Relaxed structures: NaN3

Films of NaN3 were cut with (10-10) or (11-20) faces. Each has the bulk's composition, and bare surfaces. The in-plane lattice was held at the bulk's, and all atoms relaxed.

NaN3 (R-3m), relaxed in r2SCAN+rVV10:
{"group": "R-3m", "cell": {"a": 3.562, "c": 15.248}, "sites": [["N", "3b", 0, 0, 0.5], ["N", "6c", 0, 0, 0.4231], ["Na", "3a", 0, 0, 0]]}

The (10-10) surface of NaN3 (R-3m), 10.5 Å film, relaxed in HSE06:
40
Lattice="3.6835 0 0 0 15.2128 0 0 0 22.4626" pbc="T T F"
N 1.842 11.33 6.305
N 1.842 12.494 6.495
N 1.842 13.634 6.684
Na 1.842 4.847 6.754
N 0 3.658 7.267
Na 0 10.346 7.365
N 0 2.533 7.635
N 0 1.449 8.006
N 1.842 7.588 8.41
N 1.842 8.743 8.367
N 1.842 6.412 8.452
Na 1.842 15.031 8.525
N 0 11.487 9.556
Na 0 5.066 9.698
N 0 12.648 9.679
N 0 13.805 9.805
N 1.842 3.686 10.595
Na 1.842 10.152 10.591
N 1.842 2.526 10.783
N 1.842 1.384 10.973
N 0 8.678 11.49
N 0 7.536 11.679
N 0 6.376 11.867
Na 0 15.123 11.872
N 1.842 11.47 12.658
Na 1.842 4.996 12.765
N 1.842 12.627 12.783
N 1.842 13.787 12.907
Na 0 10.244 13.937
N 0 3.65 14.011
N 0 1.319 14.096
N 0 2.474 14.053
N 1.842 8.613 14.456
N 1.842 7.529 14.827
Na 1.842 14.928 15.098
N 1.842 6.404 15.195
Na 0 5.215 15.709
N 0 11.641 15.778
N 0 12.781 15.967
N 0 13.945 16.157

The (10-10) surface of NaN3 (R-3m), 10.5 Å film, relaxed in PBEsol:
40
Lattice="3.6422 0 0 0 15.2402 0 0 0 22.4626" pbc="T T F"
N 1.821 11.467 6.44
N 1.821 12.656 6.526
N 1.821 13.822 6.606
Na 1.821 4.979 6.792
N 0 3.788 7.325
Na 0 10.455 7.475
N 0 2.654 7.704
N 0 1.559 8.086
N 1.821 8.856 8.434
N 1.821 6.5 8.519
N 1.821 7.688 8.478
Na 1.821 15.145 8.505
Na 0 5.119 9.712
N 0 11.539 9.686
N 0 12.718 9.702
N 0 13.895 9.718
N 1.821 3.716 10.561
Na 1.821 10.174 10.659
N 1.821 2.545 10.758
N 1.821 1.391 10.957
N 0 8.689 11.506
N 0 7.535 11.705
Na 0 15.147 11.804
N 0 6.364 11.902
N 1.821 11.425 12.744
Na 1.821 4.961 12.75
N 1.821 12.602 12.761
N 1.821 13.781 12.777
N 0 3.58 13.944
N 0 1.224 14.028
N 0 2.392 13.985
Na 0 10.175 13.957
N 1.821 8.521 14.377
N 1.821 7.426 14.759
Na 1.821 14.865 14.987
N 1.821 6.292 15.137
Na 0 5.101 15.671
N 0 11.499 15.856
N 0 12.665 15.937
N 0 13.854 16.022

The (10-10) surface of NaN3 (R-3m), 10.5 Å film, relaxed in r2SCAN:
40
Lattice="3.6105 0 0 0 15.2525 0 0 0 22.4626" pbc="T T F"
N 1.805 11.483 6.293
N 1.805 12.614 6.65
Na 1.805 4.857 6.837
N 1.805 13.724 6.995
Na 0 10.413 7.302
N 0 3.676 7.459
N 0 2.569 7.898
N 0 1.503 8.338
N 1.805 8.795 8.254
N 1.805 7.638 8.384
N 1.805 6.461 8.508
Na 1.805 15.104 8.828
N 0 11.546 9.442
Na 0 5.085 9.721
N 0 12.682 9.731
N 0 13.816 10.024
Na 1.805 10.186 10.434
N 1.805 3.679 10.612
N 1.805 2.53 10.886
N 1.805 1.396 11.158
N 0 8.692 11.304
N 0 7.558 11.577
N 0 6.409 11.85
Na 0 15.154 12.029
N 1.805 11.525 12.439
Na 1.805 5.003 12.741
N 1.805 12.658 12.731
N 1.805 13.795 13.021
Na 0 10.237 13.635
N 0 3.627 13.955
N 0 2.45 14.078
N 1.805 8.585 14.124
N 0 1.293 14.208
N 1.805 7.519 14.565
N 1.805 6.413 15.004
Na 1.805 14.927 15.16
N 0 11.616 15.467
Na 0 5.231 15.625
N 0 12.727 15.813
N 0 13.858 16.17

The (10-10) surface of NaN3 (R-3m), 10.5 Å film, relaxed in r2SCAN+rVV10:
40
Lattice="3.5623 0 0 0 15.2462 0 0 0 22.4626" pbc="T T F"
N 1.781 11.533 6.305
N 1.781 12.646 6.712
Na 1.781 4.874 6.877
N 1.781 13.74 7.104
Na 0 10.429 7.299
N 0 3.683 7.524
N 0 2.586 7.984
N 1.781 8.807 8.232
N 0 1.53 8.444
N 1.781 7.654 8.392
N 1.781 6.481 8.545
Na 1.781 15.117 8.92
N 0 11.558 9.425
Na 0 5.093 9.738
N 0 12.684 9.752
N 0 13.807 10.083
Na 1.781 10.186 10.394
N 1.781 3.672 10.617
N 1.781 2.532 10.922
N 1.781 1.407 11.225
N 0 8.677 11.237
N 0 7.552 11.54
N 0 6.412 11.846
Na 0 15.144 12.068
N 1.781 11.524 12.38
Na 1.781 4.991 12.725
N 1.781 12.646 12.711
N 1.781 13.772 13.037
Na 0 10.213 13.542
N 0 3.603 13.917
N 1.781 8.554 14.019
N 0 2.43 14.07
N 0 1.278 14.231
N 1.781 7.498 14.479
N 1.781 6.401 14.938
Na 1.781 14.902 15.164
N 0 11.59 15.358
Na 0 5.21 15.586
N 0 12.684 15.751
N 0 13.797 16.157

The (11-20) surface of NaN3 (R-3m), 10.9 Å film, relaxed in HSE06:
24
Lattice="5.4988 -0.0255 0 -2.4401 5.8949 0 0 0 22.1054" pbc="T T F"
N 3.663 0.646 6.48
N -0.679 5.193 6.48
N 0.272 5.867 6.477
Na 4.242 2.907 6.677
Na 3.022 5.854 8.179
N 0.445 2.411 8.331
N 1.492 2.919 8.33
N 2.54 3.428 8.331
N 3.782 0.436 10.101
N -0.797 5.403 10.101
N 0.272 5.867 10.102
Na 4.242 2.907 10.198
Na 3.022 5.854 11.907
N 0.423 2.455 12.004
N 1.492 2.919 12.003
N 2.562 3.384 12.004
N 3.76 0.48 13.774
N -0.775 5.359 13.774
N 0.272 5.867 13.775
Na 4.242 2.907 13.926
Na 3.022 5.854 15.428
N 0.542 2.245 15.626
N 1.492 2.919 15.629
N 2.443 3.594 15.626

The (11-20) surface of NaN3 (R-3m), 10.9 Å film, relaxed in PBEsol:
24
Lattice="5.4981 0 0 -2.4127 5.8288 0 0 0 22.1054" pbc="T T F"
N 3.682 0.653 6.534
N -0.671 5.145 6.534
N 0.299 5.813 6.534
Na 4.255 2.899 6.719
Na 3.048 5.813 8.217
N 0.443 2.392 8.37
N 1.506 2.899 8.37
N 2.568 3.406 8.37
N 3.796 0.449 10.107
N -0.784 5.35 10.107
N 0.299 5.813 10.108
Na 4.255 2.899 10.207
Na 3.048 5.813 11.898
N 0.422 2.435 11.998
N 1.506 2.899 11.997
N 2.589 3.363 11.998
N 3.775 0.491 13.735
N -0.763 5.307 13.735
N 0.299 5.813 13.736
Na 4.255 2.899 13.888
Na 3.048 5.813 15.386
N 0.535 2.231 15.571
N 1.506 2.899 15.572
N 2.476 3.568 15.571

The (11-20) surface of NaN3 (R-3m), 10.9 Å film, relaxed in r2SCAN:
24
Lattice="5.4949 0.0184 0 -2.3918 5.7782 0 0 0 22.1054" pbc="T T F"
N 3.684 0.647 6.578
N -0.655 5.118 6.578
N 0.319 5.772 6.58
Na 4.262 2.892 6.738
Na 3.066 5.781 8.251
N 0.458 2.377 8.391
N 1.515 2.883 8.392
N 2.571 3.389 8.391
N 3.788 0.458 10.119
N -0.759 5.308 10.119
N 0.319 5.772 10.12
Na 4.262 2.892 10.208
Na 3.066 5.781 11.898
N 0.437 2.419 11.987
N 1.515 2.883 11.986
N 2.592 3.347 11.987
N 3.767 0.5 13.714
N -0.738 5.266 13.714
N 0.319 5.772 13.714
Na 4.262 2.892 13.855
Na 3.066 5.781 15.368
N 0.541 2.229 15.527
N 1.515 2.883 15.526
N 2.488 3.537 15.527

The (11-20) surface of NaN3 (R-3m), 10.9 Å film, relaxed in r2SCAN+rVV10:
24
Lattice="5.4823 0.0434 0 -2.3598 5.701 0 0 0 22.1054" pbc="T T F"
N 3.688 0.644 6.625
N -0.639 5.07 6.625
N 0.344 5.707 6.629
Na 4.265 2.879 6.765
Na 3.085 5.729 8.287
N 0.466 2.355 8.422
N 1.524 2.857 8.423
N 2.583 3.358 8.422
N 3.782 0.467 10.131
N -0.734 5.247 10.131
N 0.344 5.707 10.132
Na 4.265 2.879 10.214
Na 3.085 5.729 11.891
N 0.446 2.396 11.975
N 1.524 2.857 11.974
N 2.603 3.318 11.975
N 3.762 0.508 13.684
N -0.714 5.206 13.684
N 0.344 5.707 13.682
Na 4.265 2.879 13.819
Na 3.085 5.729 15.34
N 0.541 2.219 15.48
N 1.524 2.857 15.477
N 2.508 3.495 15.48
